InSbNP (Pmm2)

InSbNP was built from InGaNP (Pmm2; itself made from GaAlN2 by substitution) by replacing Ga by Sb.

Method
We optimised the atoms and lattice with plane-wave PBEsol in VASP, keeping the symmetry. For comparison we relaxed it with the machine-learned potential SevenNet-l3i5.

Computing times, on virtual CPUs of a shared server
Method | k-points | One run
PBEsol (VASP) | 10×10×7 | not given
rSCAN (GPAW) | 10×10×7 | 3.8 min on 6 CPUs
HSE06+D3(BJ) (VASP) | 6×5×4 | not given
SevenNet-l3i5 | n/a | under 1 s on 1 CPU
One run is the wall time to compute the 4-atom cell from scratch, at fixed geometry with those k-points, plus any analysis of its bands, orbitals and charges, which differs between methods.

The cell's proportions changed by 31% as it relaxed. The density of states is a broadened average over interpolated bands, and can be 20% or more from the value at the Fermi level itself. The formation energy's elemental references include orthorhombic P. The Fermi velocity is from interpolated bands, which at times puts it 10 to 20% too low.

Structure
{"space_group": "Pmm2 (No. 25)", "abc_angstrom": [3.648, 4.456, 4.921], "angles": [90, 90, 90], "sites": [["N", "1b", 0, 0.5, 0.2093], ["P", "1c", 0.5, 0, 0.7318], ["Sb", "1a", 0, 0, 0.101], ["In", "1d", 0.5, 0.5, 0.4578]]}

Properties
Property | PBEsol | SevenNet-l3i5
Formation energy (eV/atom) | 0.246 | 0.225
Volume per atom (Å³) | 20.00 | 21.34
Bulk modulus (GPa) | n/a | 61
Density of states at E_F (states/eV per atom) | 0.20 | n/a
Mean Fermi velocity (10⁵ m/s) | 6.4 | n/a

It has no band gap in PBEsol.

Stability
At 0 K, SevenNet-l3i5 finds a vibration that is very soft or unstable. In PBEsol it is unstable against its elements.